Relaxed structures: In2AlGaN3As

In In2AlGaN3As, every As atom was replaced by P or Sb. Each began in the structure of In2AlGaN3As, and the atoms and the lattice relaxed within its symmetry.

In2AlGaN3P (Cm), relaxed in r2SCAN:
{"group": "Cm", "cell": {"a": 13.111, "b": 3.426, "c": 6.079, "beta": 116.62}, "sites": [["Al", "2a", 0.2788, 0, 0.6096], ["Ga", "2a", 0.4941, 0.5, 0.6805], ["In", "2a", 0.2393, 0.5, 0.073], ["In", "2a", 0.4829, 0, 0.131], ["N", "2a", 0.0493, 0.5, 0.8681], ["N", "2a", 0.3014, 0, 0.9441], ["N", "2a", 0.3235, 0.5, 0.5142], ["P", "2a", 0.0807, 0, 0.4294]]}

In2AlGaN3P (Cm), relaxed in PBEsol:
{"group": "Cm", "cell": {"a": 13.131, "b": 3.405, "c": 6.074, "beta": 116.72}, "sites": [["Al", "2a", 0.2796, 0, 0.609], ["Ga", "2a", 0.4939, 0.5, 0.6809], ["In", "2a", 0.239, 0.5, 0.0736], ["In", "2a", 0.4821, 0, 0.1301], ["N", "2a", 0.0492, 0.5, 0.869], ["N", "2a", 0.3011, 0, 0.9438], ["N", "2a", 0.3236, 0.5, 0.5118], ["P", "2a", 0.0815, 0, 0.4317]]}

In2AlGaN3P (Cm), relaxed in HSE06:
{"group": "Cm", "cell": {"a": 13.065, "b": 3.439, "c": 6.054, "beta": 116.74}, "sites": [["Al", "2a", 0.2786, 0, 0.6099], ["Ga", "2a", 0.4942, 0.5, 0.6807], ["In", "2a", 0.2395, 0.5, 0.0722], ["In", "2a", 0.4834, 0, 0.1319], ["N", "2a", 0.0496, 0.5, 0.8686], ["N", "2a", 0.3013, 0, 0.9461], ["N", "2a", 0.323, 0.5, 0.513], ["P", "2a", 0.0804, 0, 0.4277]]}

In2AlGaN3Sb (Cm), relaxed in PBEsol:
{"group": "Cm", "cell": {"a": 13.619, "b": 3.346, "c": 6.842, "beta": 112.66}, "sites": [["Al", "2a", 0.2966, 0, 0.6403], ["Ga", "2a", 0.4934, 0.5, 0.6993], ["In", "2a", 0.2215, 0.5, 0.0107], ["In", "2a", 0.4678, 0, 0.0881], ["N", "2a", 0.0471, 0.5, 0.8671], ["N", "2a", 0.2975, 0, 0.926], ["N", "2a", 0.3428, 0.5, 0.5943], ["Sb", "2a", 0.0832, 0, 0.4241]]}

In2AlGaN3Sb (Cm), relaxed in HSE06:
{"group": "Cm", "cell": {"a": 13.661, "b": 3.312, "c": 7.025, "beta": 113.09}, "sites": [["Al", "2a", 0.2961, 0, 0.6453], ["Ga", "2a", 0.492, 0.5, 0.6999], ["In", "2a", 0.2229, 0.5, 0.0074], ["In", "2a", 0.4691, 0, 0.0802], ["N", "2a", 0.0482, 0.5, 0.8662], ["N", "2a", 0.2988, 0, 0.9238], ["N", "2a", 0.3428, 0.5, 0.6029], ["Sb", "2a", 0.08, 0, 0.4243]]}

In2AlGaN3Sb (Cm), held on the lattice of In2AlGaN3As, relaxed in r2SCAN:
{"group": "Cm", "cell": {"a": 13.334, "b": 3.406, "c": 6.191, "beta": 116.2}, "sites": [["Al", "2a", 0.2971, 0, 0.6121], ["Ga", "2a", 0.4959, 0.5, 0.7052], ["In", "2a", 0.2344, 0.5, 0.0679], ["In", "2a", 0.4635, 0, 0.1028], ["N", "2a", 0.0463, 0.5, 0.8777], ["N", "2a", 0.2905, 0, 0.9201], ["N", "2a", 0.3339, 0.5, 0.5268], ["Sb", "2a", 0.0886, 0, 0.4373]]}

In2AlGaN3Sb (Cm), held on the lattice of In2AlGaN3As, relaxed in PBEsol:
{"group": "Cm", "cell": {"a": 13.367, "b": 3.383, "c": 6.179, "beta": 116.34}, "sites": [["Al", "2a", 0.2994, 0, 0.6102], ["Ga", "2a", 0.4964, 0.5, 0.7068], ["In", "2a", 0.2337, 0.5, 0.069], ["In", "2a", 0.4613, 0, 0.1054], ["N", "2a", 0.0452, 0.5, 0.8815], ["N", "2a", 0.2885, 0, 0.9159], ["N", "2a", 0.3344, 0.5, 0.5192], ["Sb", "2a", 0.091, 0, 0.4419]]}

In2AlGaN3Sb (Cm), held on the lattice of In2AlGaN3As, relaxed in HSE06:
{"group": "Cm", "cell": {"a": 13.357, "b": 3.387, "c": 6.204, "beta": 116.39}, "sites": [["Al", "2a", 0.2953, 0, 0.613], ["Ga", "2a", 0.4952, 0.5, 0.7034], ["In", "2a", 0.2346, 0.5, 0.0668], ["In", "2a", 0.4651, 0, 0.1016], ["N", "2a", 0.0477, 0.5, 0.8786], ["N", "2a", 0.2919, 0, 0.9253], ["N", "2a", 0.3326, 0.5, 0.5243], ["Sb", "2a", 0.0876, 0, 0.437]]}
